ZnGeS3 (R3m)

The starting structure is that of Sb2Te3 (R-3m), with Sb replaced by equal parts of Zn and Ge and Te replaced by S in one ordered arrangement.

The geometry is from PBE+D3(BJ) (VASP, 500 eV cutoff) under symmetry constraints.

Computing times, on virtual CPUs of a shared server
Method | k-points | One run
PBE+D3(BJ) (VASP) | 11×11×11 | 2.6 min on 1 CPU
r2SCAN (VASP) | 11×11×11 | 9.3 min on 2 CPUs
One run is the wall time to compute the 5-atom cell from scratch, at fixed geometry with those k-points, plus any analysis of its bands, orbitals and charges, which differs between methods.

A machine-learned potential finds that this structure, once disturbed, distorts and gains at least 55 meV per atom. The density of states is a broadened average over interpolated bands, and can be 20% or more from the value at the Fermi level itself. The formation energy's elemental references include the S8 molecule.

Property | PBE+D3(BJ)
Formation energy (eV/atom) | −0.377
Volume per atom (Å³) | 18.77
Density of states at E_F (states/eV per atom) | 0.25

It has no band gap in PBE+D3(BJ), and the states at the Fermi level are mainly S p.

The crystal is trigonal (R3m). Its primitive cell in POSCAR format:
ZnGeS3
1.0
-3.5582 0 0
1.7791 -3.0815 0
1.7791 1.0272 8.56
S Zn Ge
3 1 1
Direct
0.436 0.218 0.654
0.5552 0.7776 0.3327
0.9836 0.9918 0.9754
0.82 0.41 0.2301
0.2052 0.6026 0.8078